Crystal record: ScBAs2 (P3m1)

ScBAs2 was derived from AlBN2 (P3m1; itself made from AlN by substitution) by replacing Al by Sc, then replacing N by As.

Method
VASP relaxed the cell in PBEsol, with PBE PAW potentials (B, Sc_sv, As), a 520 eV cutoff, Gaussian smearing of 0.1 eV. A copy was also relaxed with the machine-learned potential MACE-MPA-0 and r2SCAN (VASP).

Computing times, on virtual CPUs of a shared server
Method | k-points | One run
PBEsol (VASP) | 13×13×7 | 72 s on 1 CPU
r2SCAN (VASP) | 13×13×7 | 2.8 min on 2 CPUs
MACE-MPA-0 | n/a | under 1 s on 1 CPU
One run is the wall time to compute the 4-atom cell from scratch, at fixed geometry with those k-points, plus any analysis of its bands, orbitals and charges, which differs between methods.

The cell's proportions changed by 39% as it relaxed. A machine-learned potential finds that this structure, once disturbed, distorts and gains at least 200 meV per atom. The density of states is a broadened average over interpolated bands, and can be 20% or more from the value at the Fermi level itself. The Fermi velocity is from interpolated bands, which at times puts it 10 to 20% too low.

Structure
The crystal is trigonal (P3m1). Its primitive cell in POSCAR format:
ScBAs2
1.0
3.3093 0 0
-1.6547 2.866 0
0 0 7.5283
B As Sc
1 2 1
Direct
0.3333 0.6667 0.985
0.6667 0.3333 0.0872
0.3333 0.6667 0.7164
0.6667 0.3333 0.4513

Properties
Property | PBEsol | MACE-MPA-0 | r2SCAN
Formation energy (eV/atom) | −0.065 | −0.122 | n/a
Volume per atom (Å³) | 17.85 | 18.90 | 18.28
Density of states at E_F (states/eV per atom) | 0.65 | n/a | 0.57
Highest phonon at Γ (cm⁻¹) | n/a | 439 | n/a
Mean Fermi velocity (10⁵ m/s) | 2.6 | n/a | 2.7

It has no band gap in PBEsol, and the states at the Fermi level are mainly Sc d and As p. Local-orbital LDA in the program CP2K disagrees on the highest TO phonon at Γ, giving 636 cm⁻¹.

Stability
At 0 K, local-orbital LDA in the program CP2K finds it unstable, with imaginary vibration at the zone centre (down to 97i cm⁻¹).